MgLa6In (Cm)

The starting structure is that of Ca3Mg (Imm2), with half of the Mg replaced by In and Ca replaced by La in one ordered arrangement.

Method
PBE: plane-wave DFT, gave the structure
PET-OMAD-S: machine-learned potential, relaxed for itself

Computing times, on virtual CPUs of a shared Intel Xeon (Granite Rapids) server
Method | k-points | One run
PBE | 11×11×11 | 3.2 min on 16 CPUs
PET-OMAD-S | n/a | under 1 s on 1 CPU
One run is the wall time to compute the 8-atom cell from scratch, at fixed geometry with those k-points, plus any analysis of its bands, orbitals and charges, which differs between methods.

The density of states is a broadened average over interpolated bands, and can be 20% or more from the value at the Fermi level itself.

Structure
The crystal is monoclinic (Cm). Its primitive cell in POSCAR format:
MgLa6In
1.0
0 -3.7516 0
-6.5822 1.8758 0.0432
-0.879 1.8758 -10.9353
Mg In La
1 1 6
Direct
0.0023 0.8365 0.1682
0.9981 0.3338 0.6624
0.5011 0.0773 0.9249
0.27 0.9106 0.6294
0.7241 0.5934 0.8548
0.4988 0.5662 0.4314
0.271 0.4112 0.1308
0.7345 0.1044 0.3647

Stability
At 0 K, PET-OMAD-S finds a vibration that is very soft or unstable.

Properties
Formation energy (eV/atom): PBE gives −0.143, PET-OMAD-S gives −0.223
Volume per atom (Å³): PBE gives 33.77, PET-OMAD-S gives 30.90
Density of states at E_F (states/eV per atom): PBE gives 1.38

It has no band gap in PBE, and the states at the Fermi level are mainly La d.